Relaxed structures: TaZr2N3

In TaZr2N3, every N atom was replaced by C or P. Each began in the structure of TaZr2N3, and the atoms and the lattice relaxed within its symmetry.

TaZr2N3 (I4/mmm), unstable to distortion according to a learned potential, relaxed in PBEsol (VASP):
{"group": "I4/mmm", "cell": {"a": 3.178, "c": 13.459}, "sites": [["N", "2a", 0, 0, 0], ["N", "4e", 0, 0, 0.3356], ["Ta", "2b", 0, 0, 0.5], ["Zr", "4e", 0, 0, 0.1652]]}

TaZr2C3 (I4/mmm), held on the lattice of TaZr2N3, relaxed in PBEsol (VASP):
{"group": "I4/mmm", "cell": {"a": 3.178, "c": 13.459}, "sites": [["C", "2a", 0, 0, 0], ["C", "4e", 0, 0, 0.3375], ["Ta", "2b", 0, 0, 0.5], ["Zr", "4e", 0, 0, 0.166]]}
